Crystal record: WGaP (C2)

The starting structure is that of CrSi2 (P6_222), with Cr replaced by W and Si replaced by equal parts of Ga and P in one ordered arrangement.

The geometry is from r2SCAN (VASP, 450 eV cutoff) under symmetry constraints. Values from PBEsol (VASP) and the machine-learned potential MACE-MPA-0 follow a separate relaxation.

Computing times, on virtual CPUs of a shared Intel Xeon server
Method | k-points | One run
r2SCAN (VASP) | 8×8×5 | not given
PBEsol (VASP) | 8×8×5 | not given
MS2 (GPAW) | 8×8×5 | 2.5 min on 8 CPUs
MACE-MPA-0 | n/a | under 1 s on 1 CPU
One run is the wall time to compute the 9-atom cell from scratch, at fixed geometry with those k-points, plus any analysis of its bands, orbitals and charges, which differs between methods.

The formation energy's elemental references include orthorhombic P. The density of states is a broadened average over interpolated bands, and can be 20% or more from the value at the Fermi level itself.

Formation energy (eV/atom): r2SCAN gives 0.004, PBEsol gives −0.113, MACE-MPA-0 gives −0.057
Volume per atom (Å³): r2SCAN gives 14.44, PBEsol gives 13.91, MACE-MPA-0 gives 14.31
Bulk modulus (GPa): MACE-MPA-0 gives 168
Density of states at E_F (states/eV per atom): r2SCAN gives 0.27, PBEsol gives 0.27

It has no band gap in r2SCAN, and the states at the Fermi level are mainly W d.

At 0 K, MACE-MPA-0 finds no imaginary vibration in a supercell of 72 atoms.

The crystal is monoclinic (C2). Its primitive cell in JSON:
{"lattice_angstrom": [[2.7602, 4.1536, 0.013], [-4.9842, -0.1691, 0.013], [0.1751, -0.3138, 6.4193]], "species": ["P", "P", "P", "Ga", "Ga", "Ga", "W", "W", "W"], "fractional": [[0.8589, 0.1411, 0.5], [0.6394, 0.8503, 0.8259], [0.1497, 0.3606, 0.1741], [0.1578, 0.8422, 0.5], [0.3294, 0.1652, 0.8496], [0.8348, 0.6706, 0.1504], [0.5371, 0.9957, 0.1738], [0.0043, 0.4629, 0.8262], [0.4886, 0.5114, 0.5]]}